Al3Ga2N4P (Imm2)

Al3Ga2N4P was modelled from B5N4As (Imm2; itself made from BN by substitution) by replacing As by P, then replacing B by Al, then replacing 40% of the Al by Ga in an ordered pattern.

We optimised the atoms and lattice with plane-wave r2SCAN in our DFT code, keeping the symmetry. We then ran G0W0@r2SCAN (VASP) on the result. For comparison we relaxed it with PBEsol (our DFT code).

Computing times, on virtual CPUs of a shared AMD EPYC server
Method | k-points | One run
r2SCAN (our DFT code) | 10×10×10 | 2.1 min on 1 CPU
PBEsol (our DFT code) | 10×10×10 | 89 s on 1 CPU
HSE06 (our DFT code) | 10×10×10 | 66 s on 12 CPUs
G0W0@r2SCAN (VASP) | 4×4×4 | not given
evGW0@r2SCAN (VASP) | 3×3×3 | not given
One run is the wall time to compute the 10-atom cell from scratch, at fixed geometry with those k-points, plus any analysis of its bands, orbitals and charges, which differs between methods.

The G0W0@r2SCAN gap is rough, as its basis and k-mesh aren't fully converged. The formation energy's elemental references include orthorhombic P.

data_Al3Ga2N4P
_symmetry_space_group_name_H-M 'Imm2'
_symmetry_Int_Tables_number 44
_cell_length_a 3.265
_cell_length_b 16.482
_cell_length_c 4.561
_cell_angle_alpha 90
_cell_angle_beta 90
_cell_angle_gamma 90
loop_
_atom_site_label
_atom_site_fract_x
_atom_site_fract_y
_atom_site_fract_z
Al1 0 0.2012 0.0135
Ga1 0 0.3835 0.0181
Al2 0 0 0.9147
N1 0 0.2915 0.7469
N2 0 0.1089 0.7629
P1 0.5 0 0.2525

Property | Method and value
Band gap (eV) | r2SCAN gives 0.36, G0W0@r2SCAN gives 1.23, PBEsol gives 0.00
Formation energy (eV/atom) | r2SCAN gives −0.959, PBEsol gives −0.853
Volume per atom (Å³) | r2SCAN gives 12.27, PBEsol gives 12.26
Bulk modulus (GPa) | PBEsol gives 159

In r2SCAN the valence edge is mainly P p. The self-consistent evGW0@r2SCAN in the program VASP gives a band gap of 1.29 eV.

At 0 K, r2SCAN finds no imaginary vibration at the zone centre. Its r2SCAN energy of mixing from Al5N4P and Ga5N4P in the Imm2 structure is −9 meV/atom.